Relaxed structures: NiCuAl3

In NiCuAl3, every Ni atom was replaced by Ag, Ir or Pt. Each began in the structure of NiCuAl3, and the atoms and the lattice relaxed within its symmetry.

IrCuAl3 (P3m1), held on the lattice of NiCuAl3, relaxed in PBEsol (VASP):
{"group": "P3m1", "cell": {"a": 4.062, "c": 4.885}, "sites": [["Al", "1a", 0, 0, 0.6371], ["Al", "1b", "1/3", "2/3", 0.0262], ["Al", "1c", "2/3", "1/3", 0.3532], ["Cu", "1c", "2/3", "1/3", 0.8428], ["Ir", "1a", 0, 0, 0.1408]]}
